HfSn4S2Se8 (P3m1)

The starting structure is that of SnSe2 (P-3m1), with 1/5 of the Se replaced by S and 1/5 of the Sn replaced by Hf in one ordered arrangement.

We optimised the atoms and lattice with plane-wave r2SCAN+D3(BJ) in our DFT code, keeping the symmetry. For comparison we relaxed it with rVV10 (our DFT code) and the machine-learned potential PET-OMat-S+D3(BJ).

Computing times, on virtual CPUs of a shared AMD EPYC server
Method | k-points | One run
r2SCAN+D3(BJ) (our DFT code) | 7×7×1 | 97 s on 1 CPU
r2SCAN+D3(BJ) (GPAW) | 7×7×1 | not given
rVV10 (our DFT code) | 7×7×1 | 58 s on 1 CPU
r2SCAN+rVV10 (VASP) | 7×7×1 | not given
CAM-B3LYP (our DFT code) | 4×4×1 | 2.2 min on 2 CPUs
HSE06+D3(BJ) (VASP) | 3×3×1 | not given
PET-OMat-S+D3(BJ) | n/a | under 1 s on 1 CPU
One run is the wall time to compute the 15-atom cell from scratch, at fixed geometry with those k-points, plus any analysis of its bands, orbitals and charges, which differs between methods. Semilocal runs correct the energies, forces and stresses of HSE06+D3(BJ) (VASP) for a coarse k-mesh, and a single run's time leaves them out.

The formation energy's elemental references include the S8 molecule.

The crystal is trigonal (P3m1). Its primitive cell in extended XYZ format, in Å:
15
Lattice="3.778 0 0 -1.889 3.2719 0 0 0 30.8379" pbc="T T T"
S 1.889 1.091 4.716
S 0 2.181 7.557
Se 0 2.181 1.698
Se 1.889 1.091 10.585
Se 1.889 1.091 16.876
Se 0 2.181 13.761
Se 1.889 1.091 23.162
Se 0 2.181 20.053
Se 1.889 1.091 29.445
Se 0 2.181 26.338
Sn 0 0 6.136
Sn 0 0 12.172
Sn 0 0 18.464
Sn 0 0 24.75
Hf 0 0 0.153

Hf has 6 Se at 2.67 Å.

Formation energy (eV/atom): r2SCAN+D3(BJ) gives −0.689, rVV10 gives −0.527, PET-OMat-S+D3(BJ) gives −0.598
Bulk modulus (GPa): rVV10 gives 35, PET-OMat-S+D3(BJ) gives 33
Shear modulus (GPa): rVV10 gives 19, PET-OMat-S+D3(BJ) gives 19

At 0 K, rVV10 finds no imaginary vibration at the zone centre.